Relaxed structures: Ba2SiTe4

In Ba2SiTe4, a fraction x of the Si atoms was replaced by Ge. Every composition used one cell of 14 atoms with 2 of these sites, and the atoms and the lattice relaxed.

Ba2SiTe4 (P21/m), relaxed in r2SCAN (our DFT code):
{"group": "P2_1/m", "cell": {"a": 7.605, "b": 7.677, "c": 9.672, "beta": 108.55}, "sites": [["Ba", "2e", 0.2212, 0.25, 0.0511], ["Ba", "2e", 0.2733, 0.25, 0.5719], ["Si", "2e", 0.2121, 0.75, 0.7945], ["Te", "2e", 0.3772, 0.75, 0.0647], ["Te", "2e", 0.4068, 0.75, 0.6267], ["Te", "4f", 0.0035, 0.5052, 0.2668]]}

Ba2SiTe4 (P21/m), relaxed in PBEsol (our DFT code):
{"group": "P2_1/m", "cell": {"a": 7.375, "b": 7.515, "c": 9.569, "beta": 109.0}, "sites": [["Ba", "2e", 0.2171, 0.25, 0.0498], ["Ba", "2e", 0.276, 0.25, 0.5746], ["Si", "2e", 0.2078, 0.75, 0.792], ["Te", "2e", 0.3734, 0.75, 0.0665], ["Te", "2e", 0.4073, 0.75, 0.6237], ["Te", "4f", 0.0141, 0.5104, 0.2713]]}

Ba2SiTe4 (P21/m), relaxed in GAM (VASP):
{"group": "P2_1/m", "cell": {"a": 7.841, "b": 7.846, "c": 9.788, "beta": 107.96}, "sites": [["Ba", "2e", 0.2272, 0.25, 0.0529], ["Ba", "2e", 0.2668, 0.25, 0.5672], ["Si", "2e", 0.2169, 0.75, 0.7975], ["Te", "2e", 0.3783, 0.75, 0.0623], ["Te", "2e", 0.4053, 0.75, 0.6292], ["Te", "4f", 0.0071, 0.5005, 0.7382]]}

Ba4SiGeTe8 (Pm), relaxed in PBEsol (our DFT code):
{"group": "Pm", "cell": {"a": 7.473, "b": 7.53, "c": 9.502, "beta": 108.75}, "sites": [["Ba", "1a", 0.2265, 0, 0.0543], ["Ba", "1a", 0.2652, 0, 0.5702], ["Ba", "1b", 0.7303, 0.5, 0.4297], ["Ba", "1b", 0.7759, 0.5, 0.9459], ["Ge", "1a", 0.7874, 0, 0.2039], ["Si", "1b", 0.2112, 0.5, 0.7951], ["Te", "1a", 0.5938, 0, 0.3861], ["Te", "1a", 0.6163, 0, 0.9206], ["Te", "1b", 0.3815, 0.5, 0.0704], ["Te", "1b", 0.401, 0.5, 0.6193], ["Te", "2c", 0.0151, 0.2654, 0.2679], ["Te", "2c", 0.9904, 0.2409, 0.7343]]}

Ba4SiGeTe8 (Pm), relaxed in GAM (VASP):
{"group": "Pm", "cell": {"a": 7.924, "b": 7.883, "c": 9.77, "beta": 107.92}, "sites": [["Ba", "1a", 0.2317, 0, 0.055], ["Ba", "1a", 0.2609, 0, 0.5664], ["Ba", "1b", 0.7375, 0.5, 0.4356], ["Ba", "1b", 0.7697, 0.5, 0.9438], ["Ge", "1a", 0.7797, 0, 0.2001], ["Si", "1b", 0.2191, 0.5, 0.7991], ["Te", "1a", 0.5895, 0, 0.3792], ["Te", "1a", 0.6116, 0, 0.9239], ["Te", "1b", 0.3841, 0.5, 0.0639], ["Te", "1b", 0.4017, 0.5, 0.6275], ["Te", "2c", 0.0098, 0.2521, 0.7417], ["Te", "2c", 0.9974, 0.2565, 0.261]]}

Ba2GeTe4 (P21/m), relaxed in PBEsol (our DFT code):
{"group": "P2_1/m", "cell": {"a": 7.566, "b": 7.542, "c": 9.435, "beta": 108.45}, "sites": [["Ba", "2e", 0.2338, 0.25, 0.0585], ["Ba", "2e", 0.2587, 0.25, 0.566], ["Ge", "2e", 0.2155, 0.75, 0.7994], ["Te", "2e", 0.3911, 0.75, 0.0837], ["Te", "2e", 0.3998, 0.75, 0.6096], ["Te", "4f", 0.0112, 0.5141, 0.2619]]}

Ba2GeTe4 (P21/m), relaxed in GAM (VASP):
{"group": "P2_1/m", "cell": {"a": 8.0, "b": 7.917, "c": 9.753, "beta": 107.85}, "sites": [["Ba", "2e", 0.2343, 0.25, 0.0579], ["Ba", "2e", 0.2573, 0.25, 0.5636], ["Ge", "2e", 0.2223, 0.75, 0.8015], ["Te", "2e", 0.3941, 0.75, 0.0776], ["Te", "2e", 0.4074, 0.75, 0.6192], ["Te", "4f", 0.0048, 0.0049, 0.7422]]}
